Computed properties of Al4AsP2Sb (Pmm2)

This crystal was derived from Al4As3Sb (Pmm2; itself made from In4PAs3 by substitution) by replacing 66.7% of the As by P in an ordered pattern.

How was it computed?
PBE: plane-wave DFT (VASP), gave the structure
PBEsol0: hybrid DFT (VASP), at the PBE geometry

Computing times, on virtual CPUs of a shared server
Method | k-points | One run
PBE (VASP) | 6×3×4 | 45 s on 1 CPU
PBEsol0 (VASP) | 3×2×2 | 1.7 min on 1 CPU
One run is the wall time to compute the 8-atom cell from scratch, at fixed geometry with those k-points, plus any analysis of its bands, orbitals and charges, which differs between methods.

The PBEsol0 k-mesh misses a band edge, which was reached by a step of 0.65 eV along the PBE bands. The formation energy's elemental references include orthorhombic P.

Where are the atoms?
The crystal is orthorhombic, Pmm2 (No. 25), with a = 4.057 Å, b = 8.123 Å, c = 5.732 Å. Its sites are Al 2g (0, 0.236, 0.019), 1c (1/2, 0, 0.500), 1d (1/2, 1/2, 0.462); P 2h (1/2, 0.241, 0.250); As 1a (0, 0, 0.750); Sb 1b (0, 1/2, 0.751).

What does the calculation predict?
Property | Method and value
Band gap (eV) | PBE gives 0.59, PBEsol0 gives 1.92
Formation energy (eV/atom) | PBE gives −0.431
Volume per atom (Å³) | PBE gives 23.61
Bulk modulus (GPa) | PBE gives 68
Harmonic-mean electron mass (m_e) | PBE gives 0.280
Harmonic-mean hole mass (m_e) | PBE gives 0.37
Shear modulus (GPa) | PBE gives 40

In PBE the gap is indirect; the valence edge is mainly Sb p.

What is known of its stability?
At 0 K, PBE finds no imaginary vibration at the zone centre. Its PBE energy of mixing from Al4As3Sb and Al4P3Sb in the Pmm2 structure is +8 meV/atom.